Sr4HfGe3O12 (P-1)

Sr4HfGe3O12 was modelled from CaGeO3 (Pnma) by replacing 25% of the Ge by Hf in an ordered pattern, then replacing Ca by Sr.

How was it computed?
We optimised the atoms and lattice with plane-wave PBEsol in our DFT code, keeping the symmetry. We then ran G0W0@HSE06 (VASP) on the result.

Computing times, on virtual CPUs of a shared AMD EPYC server
Method | k-points | One run
PBEsol (our DFT code) | 4×3×4 | 47 s on 1 CPU
r2SCAN (our DFT code) | 4×3×4 | 43 s on 1 CPU
HLE17 (VASP) | 4×3×4 | not given
HSE06 (our DFT code) | 2×2×2 | 54 s on 1 CPU
DD-RSH-CAM (VASP) | 2×2×2 | not given
G0W0@HSE06 (VASP) | 2×2×2 | not given
evGW0@r2SCAN (VASP) | 2×2×2 | not given
G0W0+BSE (VASP) | 4×3×4 | not given
One run is the wall time to compute the 20-atom cell from scratch, at fixed geometry with those k-points, plus any analysis of its bands, orbitals and charges, which differs between methods. One run of DD-RSH-CAM (VASP) leaves out the run for its permittivity. The time of a method with +BSE in its name includes its semilocal bands and screening, but not the run whose gap it borrows.

The relaxed crystal lies within 0.1 Å of the higher symmetry P4/m. In a test of crystals so near a higher symmetry, about one in twenty had stopped over 1 meV per atom short of its minimum. The G0W0@HSE06 gap is rough, as its basis and k-mesh aren't fully converged. A static permittivity above about 25 can be sensitive to the pseudopotential for Hf. Programs then differ by 10 to 40%, and two that agree can share an error.

Where are the atoms?
The crystal is triclinic (P-1). Its primitive cell in extended XYZ format, in Å:
20
Lattice="5.4663 0.003 0.0002 0.0044 7.7942 0.0014 0.0002 0.001 5.4673" pbc="T T T"
O 2.728 2.001 2.78
O 2.743 5.797 2.689
O 5.465 5.751 0.037
O 0.006 2.048 5.432
O 1.432 3.933 4.164
O 4.039 3.865 1.305
O 1.306 3.872 1.431
O 4.165 3.926 4.038
O 3.855 7.774 4.226
O 1.616 0.024 1.243
O 4.224 0.03 1.616
O 1.247 7.768 3.853
Sr 0.003 2.04 2.736
Sr 5.468 5.758 2.733
Sr 2.736 5.756 0.004
Sr 2.735 2.042 5.465
Hf 0 0 0
Ge 2.733 0.002 2.734
Ge 2.735 3.899 2.734
Ge 0.002 3.897 0.001

What does the calculation predict?
Band gap (eV): PBEsol gives 2.27, G0W0@HSE06 gives 4.97
Formation energy (eV/atom): PBEsol gives −2.614
Volume per atom (Å³): PBEsol gives 11.65
Mean static permittivity: PBEsol gives 25.4

In PBEsol the gap is direct; the valence edge is mainly O p; the conduction edge is mainly Ge s, O p and O s. The self-consistent evGW0@r2SCAN in the program VASP gives a band gap of 4.79 eV. Excitons were added by the Bethe-Salpeter equation (G0W0+BSE, in VASP), on r2SCAN bands moved rigidly to the gap of G0W0@HSE06. The equation's k-mesh and limited bands can put its refractive index 5% off, or 10% near the absorption edge. Too narrow a borrowed gap puts the excitons too low by as much, and an index too high. In G0W0+BSE, the mean refractive index at 589 nm is 1.97.

What is known of its stability?
At 0 K, PBEsol finds no imaginary vibration at the zone centre, though the machine-learned potential MACE-MPA-0 finds it unstable against strain.